Relaxed structures: YAsO4

A uniaxial stress strained YAsO4 along [100]. Positive strain is tensile. The atoms and the rest of the lattice relaxed, so that the only stress is the imposed one.

YAsO4 (I41/amd), -0.8% uniaxial strain along [100], relaxed in PBE (VASP):
{"group": "Imma", "cell": {"a": 7.093, "b": 7.154, "c": 6.375}, "sites": [["As", "4e", 0, 0.25, 0.6258], ["O", "8h", 0, 0.0685, 0.8023], ["O", "8i", 0.1821, 0.25, 0.4479], ["Y", "4e", 0, 0.25, 0.1254]]}

YAsO4 (I41/amd), +0.8% uniaxial strain along [100], relaxed in PBE (VASP):
{"group": "Imma", "cell": {"a": 7.146, "b": 7.207, "c": 6.347}, "sites": [["As", "4e", 0, 0.25, 0.6257], ["O", "8h", 0, 0.0693, 0.8029], ["O", "8i", 0.1813, 0.25, 0.4473], ["Y", "4e", 0, 0.25, 0.1253]]}

YAsO4 (I41/amd), +1.6% uniaxial strain along [100], relaxed in PBE (VASP):
{"group": "Imma", "cell": {"a": 7.143, "b": 7.264, "c": 6.335}, "sites": [["As", "4e", 0, 0.25, 0.6264], ["O", "8h", 0, 0.07, 0.8032], ["O", "8i", 0.1812, 0.25, 0.4471], ["Y", "4e", 0, 0.25, 0.1255]]}

YAsO4 (I41/amd), +1.6% uniaxial strain along [100], relaxed in r2SCAN (VASP):
{"group": "Imma", "cell": {"a": 7.064, "b": 7.184, "c": 6.29}, "sites": [["As", "4e", 0, 0.25, 0.6265], ["O", "8h", 0, 0.0696, 0.8007], ["O", "8i", 0.1817, 0.25, 0.4498], ["Y", "4e", 0, 0.25, 0.1257]]}

YAsO4 (I41/amd), +1.6% uniaxial strain along [100], other dimensions held, relaxed in PBE (VASP):
{"group": "Imma", "cell": {"a": 7.15, "b": 7.264, "c": 6.36}, "sites": [["As", "4e", 0, 0.25, 0.6263], ["O", "8h", 0, 0.0702, 0.8029], ["O", "8i", 0.181, 0.25, 0.4473], ["Y", "4e", 0, 0.25, 0.1255]]}
